Monoclinic Co3Ni3Sn4Te3S from first principles

This crystal was built from Co3Ni3Sn4S4 (Cm; itself made from Co3Sn2S2 by substitution) by replacing 75% of the S by Te in an ordered pattern.

Structure relaxed by PBEsol in a DFT program. Relaxed separately: the machine-learned potential SevenNet-l3i5 and r2SCAN.

Computing times, on virtual CPUs of a shared Intel Xeon (Granite Rapids) server
Method | k-points | One run
PBEsol | 8×8×4 | 2.5 min on 6 CPUs
r2SCAN | 8×8×4 | 2.3 min on 8 CPUs
SevenNet-l3i5 | n/a | under 1 s on 1 CPU
One run is the wall time to compute the 14-atom cell from scratch, at fixed geometry with those k-points, plus any analysis of its bands, orbitals and charges, which differs between methods.

The density of states is a broadened average over interpolated bands, and can be 20% or more from the value at the Fermi level itself. The properties listed below are for a state with no moment on Co or Ni. The formation energy's elemental references include the S8 molecule.

data_Co3Ni3Sn4Te3S
_symmetry_space_group_name_H-M 'Cm'
_symmetry_Int_Tables_number 8
_cell_length_a 10.606
_cell_length_b 5.337
_cell_length_c 9.262
_cell_angle_alpha 90
_cell_angle_beta 107.25
_cell_angle_gamma 90
loop_
_atom_site_label
_atom_site_fract_x
_atom_site_fract_y
_atom_site_fract_z
Te1 0.0734 0 0.3598
Te2 0.4352 0 0.1269
S1 0.5849 0 0.8642
Te3 0.932 0 0.6747
Co1 0.2657 0 0.2586
Co2 0.2639 0.2464 0.5033
Ni1 0.2376 0.2504 0.9926
Ni2 0.7026 0 0.7117
Sn1 0.758 0 0.2569
Sn2 0.0282 0 0.0148
Sn3 0.2384 0 0.7387
Sn4 0.4787 0 0.5018

Method | Formation energy (eV/atom) | Volume per atom (Å³) | Bulk modulus (GPa) | Density of states within 0.4 eV of E_F (states/eV per atom)
PBEsol | −0.166 | 17.88 | n/a | 0.68
SevenNet-l3i5 | −0.201 | 18.95 | 53 | n/a
r2SCAN | −0.037 | 19.35 | n/a | 0.62

It has no band gap in PBEsol, and the states at the Fermi level are mainly Co d and Ni d.

At 0 K, SevenNet-l3i5 finds it unstable, with imaginary vibration in a supercell of 56 atoms (down to 25i cm⁻¹).